Relaxed structures: Te

The amount of Bi in strained Te was varied, by putting it in place of one Te atom in cells of 27, 18 and 9 atoms. In each cell the atoms and the lattice normal to the strained plane relaxed.

Te (P3221), under +1.6% of biaxial strain in the (0001) plane, relaxed in r2SCAN+D3(BJ) (VASP):
{"group": "P3_221", "cell": {"a": 4.464, "c": 5.939}, "sites": [["Te", "3a", 0, 0.2652, "1/3"]]}

Te (P3221), under +1.6% of biaxial strain in the (0001) plane, relaxed in LDA (CP2K):
{"group": "P3_221", "cell": {"a": 4.464, "c": 5.782}, "sites": [["Te", "3a", 0, 0.2822, "1/3"]]}

Bi substituting for Te in Te (P3221), under +1.6% of biaxial strain in the (0001) plane, 3.7% Bi, relaxed in rev-vdW-DF2 (VASP):
27
Lattice="-6.6368 -3.9 -5.8579 6.7552 -3.9001 -5.9965 -0.0591 -7.6977 5.8579" pbc="T T T"
Te -0.566 -8.94 -9.886
Te -0.607 -6.759 -7.942
Te 1.311 -7.77 -5.955
Te 3.516 -3.913 -5.957
Te -3.173 -7.797 -5.892
Te -0.839 -11.687 -5.849
Te -5.413 -3.985 -5.835
Bi 1.578 -12.821 -4.028
Te -2.797 -12.659 -3.952
Te -0.538 -8.757 -3.96
Te 3.89 -8.817 -4.028
Te 1.659 -4.962 -3.993
Te -2.79 -4.931 -3.967
Te -5.048 -8.821 -3.925
Te 1.596 -10.538 -2.082
Te 3.86 -6.666 -2.106
Te -2.926 -2.75 -2.069
Te -2.838 -10.493 -2.008
Te -5.068 -6.689 -1.961
Te -0.536 -6.59 -2.034
Te 1.609 -2.826 -2.027
Te -0.953 -11.581 -0.053
Te -3.209 -7.764 0.022
Te 1.277 -7.636 -0.027
Te -0.987 -3.867 0.046
Te -0.599 -8.721 1.899
Te -0.669 -6.627 3.894

Bi substituting for Te in Te (P3221), under +1.6% of biaxial strain in the (0001) plane, 5.56% Bi, relaxed in rev-vdW-DF2 (VASP):
18
Lattice="-0.0002 7.7319 0.0572 -6.6962 3.8661 0.1143 -0.1459 0.0842 11.8148" pbc="T T T"
Te -5.454 3.819 0.099
Te -3.224 7.692 0.122
Te -0.924 3.797 0.151
Te -2.9 2.766 2.026
Te -0.655 6.655 2.026
Bi -5.192 6.528 2.083
Te -2.995 4.992 3.901
Te -0.711 1.081 3.954
Te -5.167 8.814 4.045
Te -0.997 3.934 6.012
Te -5.503 3.972 6.046
Te -3.295 7.768 6.016
Te -2.898 2.938 7.934
Te -0.675 6.788 7.934
Te -5.18 6.717 7.991
Te -0.7 1.199 9.822
Te -2.985 5.082 9.855
Te -5.212 8.875 9.965

Bi substituting for Te in Te (P3221), under +1.6% of biaxial strain in the (0001) plane, 5.56% Bi, relaxed in LDA (CP2K):
18
Lattice="0.0002 7.7316 0.023 -6.6954 3.8656 0.046 -0.0648 0.0374 11.2489" pbc="T T T"
Te -3.165 7.694 0.049
Te -0.838 3.801 0.098
Te -2.895 2.742 1.898
Bi -5.189 6.5 1.921
Te -0.672 6.592 1.898
Te -3.006 5.052 3.697
Te -0.704 1.142 3.766
Te -5.167 8.85 3.793
Te -5.404 3.941 5.683
Te -0.873 3.875 5.702
Te -3.197 7.739 5.664
Te -2.884 2.836 7.522
Te -5.175 6.599 7.545
Te -0.671 6.669 7.522
Te -2.989 5.097 9.342
Te -0.667 1.206 9.361
Te -5.177 8.882 9.426
Te -5.44 3.877 11.279

Bi substituting for Te in Te (P3221), under +1.6% of biaxial strain in the (0001) plane, 11.1% Bi, relaxed in rev-vdW-DF2 (VASP):
9
Lattice="2.3156 -3.954 -5.9312 -4.3807 -0.0872 -5.7732 2.3154 3.7782 -5.8113" pbc="T T T"
Te -0.397 -1.382 -15.572
Te -0.468 0.889 -13.606
Te 1.501 -0.096 -11.611
Bi -0.565 -1.346 -9.728
Te 1.679 -2.8 -7.991
Te -0.588 1.046 -7.829
Te 1.412 -0.113 -5.782
Te -3.013 -0.089 -5.74
Te -0.627 -1.204 -3.908

Bi substituting for Te in Te (P3221), under +1.6% of biaxial strain in the (0001) plane, 11.1% Bi, relaxed in r2SCAN+D3(BJ) (VASP):
9
Lattice="2.3877 -3.9519 -6.0027 -4.3104 -0.0851 -5.7635 2.3861 3.7803 -5.8848" pbc="T T T"
Te -0.104 -1.306 -15.694
Te -0.256 0.835 -13.697
Te 1.547 -0.111 -11.69
Bi -0.421 -1.305 -9.793
Te 1.773 -2.831 -8.127
Te -0.451 1.021 -7.876
Te 1.398 -0.151 -5.834
Te -3.026 -0.091 -5.713
Te -0.53 -1.126 -3.946

Bi substituting for Te in Te (P3221), under +1.6% of biaxial strain in the (0001) plane, 11.1% Bi, relaxed in LDA (CP2K):
9
Lattice="2.2792 -3.8906 -5.627 -4.4161 -0.0255 -5.5601 2.2798 3.8403 -5.5969" pbc="T T T"
Te -0.546 -1.259 -14.919
Te -0.579 1.104 -13.059
Te 1.48 -0.011 -11.133
Bi -0.639 -1.268 -9.32
Te 1.606 -2.659 -7.574
Te -0.667 1.175 -7.502
Te 1.437 -0.061 -5.537
Te -2.986 -0.036 -5.544
Te -0.671 -1.204 -3.736
